Relaxed structures from a DFT study of interstitial W in La2O3 (P-3m1)

They can include metastable forms and reference structures, such as a clean host or a free molecule. Learned potentials proposed many of the starting structures, and made any amorphous part.

A periodic cell (La24O36W, charge +4, net moment 2 μB), relaxed in DD-RSH-CAM:
61
Lattice="7.8705 0 -6.1266 -3.9353 6.8161 -6.1266 3.9353 6.8161 6.1266" pbc="T T T"
O 3.981 9.05 -8.292
O 1.952 5.701 -8.13
La 4.05 4.53 -7.724
La 2.019 7.999 -7.682
La 5.855 7.995 -7.419
O 5.874 3.565 -6.266
O 6.044 10.185 -6.262
O 4.089 6.705 -6.197
O 7.868 6.817 -5.914
O 0.003 6.813 -5.66
La 2.196 5.527 -5.003
La -2.22 5.563 -5.005
La 0.021 9.371 -5.012
La 3.927 2.229 -4.59
La 5.862 12.531 -4.585
La 7.966 2.206 -4.53
La 5.96 5.672 -4.544
La 3.822 9.05 -4.529
La 7.832 9.048 -4.549
O -0.011 4.74 -4.162
O -1.794 7.867 -4.179
O 1.801 7.856 -4.167
O 5.93 1.164 -3.923
O 3.932 4.51 -3.908
O 7.894 4.464 -3.939
O 5.816 7.977 -3.944
O 3.938 11.333 -3.922
O 7.84 11.385 -3.907
W 0 6.822 -3.592
O -1.496 5.968 -2.439
O 1.494 5.958 -2.44
O -0.002 8.54 -2.44
O 0.014 2.333 -2.163
O 9.826 5.698 -2.152
O 3.875 9.076 -2.164
O 7.862 9.079 -2.152
O 5.916 5.687 -2.149
O 3.93 2.257 -1.997
O 1.989 12.507 -2.007
La 1.906 1.163 -1.554
La 3.891 4.664 -1.601
La -0.078 11.277 -1.598
La 3.948 11.301 -1.558
La 7.865 4.542 -1.512
La 5.897 7.961 -1.514
La 9.844 7.959 -1.513
La -0.006 4.489 -1.306
La 2.017 7.985 -1.298
O 1.99 3.613 -0.071
O 3.818 6.727 -0.138
O 1.79 10.155 -0.071
O 5.933 3.513 0.022
O 11.703 6.785 0.014
O 5.972 10.155 0.019
O 7.872 6.822 0.117
La 5.948 5.705 1.536
La 1.945 5.74 1.579
La 3.951 9.209 1.599
O 3.968 4.564 2.217
O 2.026 8.02 2.186
O 5.873 7.97 2.206

A periodic cell (La24O36W, charge +3, net moment 1 μB), relaxed in DD-RSH-CAM:
61
Lattice="7.8705 0 -6.1266 -3.9353 6.8161 -6.1266 3.9353 6.8161 6.1266" pbc="T T T"
W 3.94 6.821 -8.76
O 2.119 5.771 -8.2
O 5.752 5.763 -8.172
O 3.952 8.919 -8.182
La 3.929 4.31 -7.335
La 6.076 8.028 -7.326
La 1.767 8.104 -7.319
O 3.901 6.807 -6.64
O 5.906 3.273 -6.09
O -0.118 6.899 -6.091
O 6.022 10.322 -6.076
La 7.872 2.357 -4.795
La -1.896 5.617 -4.829
La 5.864 12.488 -4.749
La 1.937 5.639 -4.592
La 5.976 5.664 -4.581
La 3.92 9.159 -4.587
La 7.928 9.191 -4.561
La 4.007 2.166 -4.542
La -0.133 9.081 -4.537
O 3.953 4.567 -4.113
O 1.977 7.939 -4.12
O 5.874 7.952 -4.128
O 7.868 4.514 -3.959
O -0.015 4.572 -3.981
O 3.969 11.375 -3.959
O -2.37 7.697 -3.769
O 7.909 11.786 -3.754
O 6.262 0.971 -3.741
O -0.018 2.343 -2.208
O 3.914 2.321 -2.219
O 9.793 5.636 -2.221
O 1.95 5.663 -2.216
O 5.941 5.675 -2.209
O 0.028 9.073 -2.227
O 3.928 9.121 -2.213
O 7.83 9.054 -2.241
O 2.032 12.479 -2.186
La 1.908 1.147 -1.584
La 7.878 4.438 -1.581
La -0.093 4.615 -1.6
La 3.948 4.597 -1.556
La 1.994 7.931 -1.557
La 5.865 7.938 -1.551
La 9.857 7.901 -1.592
La 0.016 11.402 -1.587
La 4.041 11.408 -1.598
O 3.941 6.815 -0.102
O 5.877 3.475 -0.045
O 0.093 6.792 -0.026
O 5.869 10.146 -0.043
O 1.992 3.286 0.111
O 7.971 6.911 0.104
O 1.853 10.254 0.091
La 1.968 5.687 1.49
La 5.903 5.68 1.506
La 3.943 9.084 1.496
O 3.947 4.538 2.132
O 1.969 7.952 2.128
O 5.902 7.952 2.14
O 3.909 6.821 5.927

A periodic cell (La24O36W, charge +2), relaxed in DD-RSH-CAM:
61
Lattice="7.8705 0 -6.1266 -3.9353 6.8161 -6.1266 3.9353 6.8161 6.1266" pbc="T T T"
W 3.936 6.817 -8.88
O 5.771 5.748 -8.251
O 2.093 5.763 -8.251
O 3.945 8.943 -8.252
La 3.919 4.376 -7.385
La 6.06 8.025 -7.388
La 1.829 8.053 -7.387
O 3.935 6.82 -6.677
O 5.925 3.309 -6.091
O -0.096 6.846 -6.091
O 5.979 10.294 -6.093
La 7.875 2.347 -4.732
La -1.906 5.642 -4.731
La 5.838 12.463 -4.732
La 1.921 5.636 -4.584
La 5.966 5.663 -4.585
La 3.919 9.153 -4.585
La 7.92 9.201 -4.55
La 4.011 2.175 -4.549
La -0.121 9.075 -4.55
O 3.945 4.566 -4.101
O 1.98 7.933 -4.101
O 5.88 7.951 -4.102
O 7.867 4.538 -3.951
O 3.945 11.362 -3.951
O -0.004 4.552 -3.949
O 6.167 0.988 -3.789
O -2.226 7.799 -3.789
O 7.867 11.665 -3.791
O -0.01 2.314 -2.195
O 3.91 2.32 -2.217
O 1.956 5.664 -2.201
O 5.924 5.683 -2.203
O 9.81 5.653 -2.195
O 7.845 9.045 -2.219
O 0.054 9.092 -2.218
O 3.925 9.108 -2.204
O 2.009 12.49 -2.197
La 1.924 1.141 -1.563
La 7.872 4.444 -1.572
La -0.09 4.595 -1.568
La 9.859 7.915 -1.564
La 0.026 11.4 -1.563
La 4.024 11.414 -1.571
La 3.942 4.572 -1.541
La 1.988 7.937 -1.541
La 5.877 7.948 -1.542
O 3.936 6.819 -0.074
O 5.911 3.488 -0.037
O 0.066 6.779 -0.036
O 5.831 10.191 -0.039
O 1.995 3.317 0.093
O 7.939 6.886 0.092
O 1.877 10.25 0.09
La 1.966 5.691 1.498
La 5.895 5.674 1.498
La 3.947 9.085 1.499
O 3.934 4.542 2.148
O 1.966 7.956 2.148
O 5.908 7.954 2.148
O 3.937 6.817 5.994

A periodic cell (La24O36W, charge +1, net moment 1 μB), relaxed in DD-RSH-CAM:
61
Lattice="7.8705 0 -6.1266 -3.9353 6.8161 -6.1266 3.9353 6.8161 6.1266" pbc="T T T"
W 3.936 6.818 -9.188
O 2.152 5.783 -8.331
O 5.724 5.791 -8.332
O 3.932 8.879 -8.329
La 3.94 4.441 -7.458
La 1.874 8.004 -7.46
La 5.995 8.01 -7.459
O 5.904 3.408 -6.128
O -0.001 6.821 -6.127
O 5.906 10.227 -6.128
O 3.936 6.817 -5.862
La 7.868 2.378 -4.799
La -1.873 5.632 -4.798
La 5.812 12.443 -4.798
La 2.017 5.69 -4.551
La 5.872 5.719 -4.55
La 3.918 9.043 -4.552
La 4.029 2.188 -4.543
La -0.12 9.053 -4.542
La 7.899 9.213 -4.542
O 0.006 4.564 -3.951
O 6.084 1.029 -3.923
O 3.945 4.484 -3.938
O 7.853 4.539 -3.949
O -2.151 7.851 -3.923
O 1.911 7.975 -3.937
O 5.952 7.992 -3.938
O 3.951 11.348 -3.95
O 7.874 11.574 -3.925
O -0.009 2.332 -2.196
O 3.932 2.257 -2.179
O 9.794 5.645 -2.194
O 1.961 5.685 -2.151
O 5.905 5.674 -2.151
O -0.012 9.103 -2.178
O 3.942 9.095 -2.152
O 7.889 9.097 -2.179
O 2.023 12.478 -2.195
La 1.922 1.131 -1.58
La 7.844 4.427 -1.586
La -0.089 4.629 -1.586
La 9.869 7.918 -1.58
La 0.018 11.406 -1.579
La 4.053 11.398 -1.585
La 3.919 4.536 -1.5
La 5.92 7.945 -1.5
La 1.969 7.973 -1.499
O 5.939 3.416 -0.051
O -0.011 6.784 -0.052
O 5.879 10.251 -0.052
O 1.988 3.385 0.046
O 3.937 6.818 -0.006
O 7.882 6.845 0.047
O 1.935 10.221 0.045
La 1.949 5.688 1.496
La 5.907 5.662 1.495
La 3.952 9.103 1.495
O 3.931 4.54 2.146
O 1.966 7.96 2.145
O 5.912 7.952 2.145
O 3.936 6.82 5.86

A periodic cell (La24O36W), relaxed in DD-RSH-CAM:
61
Lattice="7.8705 0 -6.1266 -3.9353 6.8161 -6.1266 3.9353 6.8161 6.1266" pbc="T T T"
W 3.936 6.818 -9.194
O 2.117 5.767 -8.355
O 5.755 5.77 -8.354
O 3.935 8.92 -8.355
La 3.936 4.493 -7.459
La 1.922 7.98 -7.459
La 5.951 7.982 -7.46
O 5.904 3.411 -6.128
O 0.001 6.818 -6.127
O 5.903 10.226 -6.128
O 3.936 6.817 -5.75
La 7.871 2.327 -4.797
La -1.922 5.656 -4.796
La 5.857 12.471 -4.796
La 4.043 2.194 -4.549
La 2.01 5.691 -4.532
La 5.874 5.712 -4.532
La -0.121 9.038 -4.548
La 3.921 9.05 -4.532
La 7.886 9.219 -4.548
O 7.857 4.525 -3.957
O -0.01 4.568 -3.956
O 3.962 11.359 -3.956
O 6.052 1.051 -3.903
O 3.943 4.478 -3.916
O -2.114 7.869 -3.902
O 1.907 7.979 -3.916
O 5.956 7.993 -3.917
O 7.872 11.53 -3.902
O -0.007 2.341 -2.213
O 3.947 2.251 -2.175
O 9.786 5.641 -2.213
O -0.024 9.093 -2.174
O 7.885 9.11 -2.173
O 2.031 12.474 -2.214
O 1.959 5.679 -2.138
O 5.91 5.676 -2.14
O 3.937 9.099 -2.139
La 1.927 1.13 -1.599
La 7.854 4.415 -1.583
La -0.107 4.626 -1.582
La 9.868 7.921 -1.6
La 0.016 11.402 -1.598
La 4.06 11.415 -1.583
La 3.924 4.519 -1.49
La 1.952 7.977 -1.489
La 5.93 7.957 -1.489
O 2.015 3.372 0.037
O 5.961 3.43 -0.04
O -0.008 6.762 -0.041
O 3.936 6.818 -0.002
O 7.879 6.872 0.036
O 1.911 10.205 0.036
O 5.856 10.265 -0.04
La 1.941 5.678 1.487
La 5.921 5.66 1.485
La 3.948 9.116 1.487
O 3.935 4.537 2.135
O 1.961 7.959 2.135
O 5.913 7.958 2.135
O 3.937 6.818 5.746
